NbPt2Zn3 (P4/mmm)

NbPt2Zn3 was derived from NbNi2Zn3 (P4/mmm) by replacing Ni by Pt.

How was it computed?
The geometry is from r2SCAN (our DFT code, 500 eV cutoff) under symmetry constraints. Values from the hybrid HSE06 (our DFT code) follow a separate relaxation.

Computing times, on virtual CPUs of a shared AMD EPYC server
Method | k-points | One run
r2SCAN (our DFT code) | 12×12×4 | 51 s on 1 CPU
TM (VASP) | 12×12×4 | not given
r2SCAN+rVV10 (our DFT code) | 12×12×4 | 41 s on 1 CPU
HSE12s (our DFT code) | 10×10×3 | 46 s on 4 CPUs
HSE06 (our DFT code) | 10×10×3 | 47 s on 4 CPUs
One run is the wall time to compute the 6-atom cell from scratch, at fixed geometry with those k-points, plus any analysis of its bands, orbitals and charges, which differs between methods.

The plasma energy is the unscreened one, from the bands' slopes on the Fermi surface, which was sampled on a fine grid of its own, and not on the k-mesh. It is not the plasmon's energy, which is shifted by transitions between bands. Among metals that have been measured, Drude fits to optical data mostly come within 10% of such values for simple and noble metals. They are up to about 40% lower for transition metals and their compounds, and lower still for strongly correlated ones. The mean over directions is a root mean square. Spin-orbit coupling can matter with Pt: in tests on metals with 5d elements, it lowered the plasma energy by 5% typically and 17% at most. The resistivity is only the part that phonons cause in a perfect, ordered crystal, by the Boltzmann equation with harmonic phonons and no thermal expansion. In tests, half of 74 compounds measured 1.1 to 2 times r2SCAN's value, or 1.2 to 2.1 times PBEsol's, in part from their defects. A quarter measured more, carbides often several times as much, and a few about a third less than was computed. Spin-orbit coupling is left out, and can matter with Pt: in tests with Ta, W, Re, Ir and Pt, leaving it out put the resistivity 4 to 36% low. The mean over directions is the inverse of the mean conductivity, and is near a polycrystal's value. HSE06 tends to make a metal's bands too wide and its moments too large, so a GGA is often nearer to measurement.

What does the calculation predict?
Property | r2SCAN | HSE06
Formation energy (eV/atom) | −0.427 | −0.478
Volume per atom (Å³) | 14.75 | 14.87
Resistivity from phonons at 300 K (mean over directions), in μΩ cm | 10.7 | n/a
Drude plasma energy (mean over directions), in eV | 4.85 | n/a

It has no band gap in r2SCAN, and the states at the Fermi level are mainly Nb d and Pt d. It has none in HSE12s or HSE06 either.

What is known of its stability?
At 0 K, r2SCAN finds no imaginary vibration in a supercell of 300 atoms.

Where are the atoms?
The crystal is tetragonal (P4/mmm). Its primitive cell in POSCAR format:
NbPt2Zn3
1.0
2.8878 0 0
0 2.8878 0
0 0 10.6098
Pt Zn Nb
2 3 1
Direct
0 0 0.3406
0 0 0.6594
0.5 0.5 0.5
0.5 0.5 0.1835
0.5 0.5 0.8165
0 0 0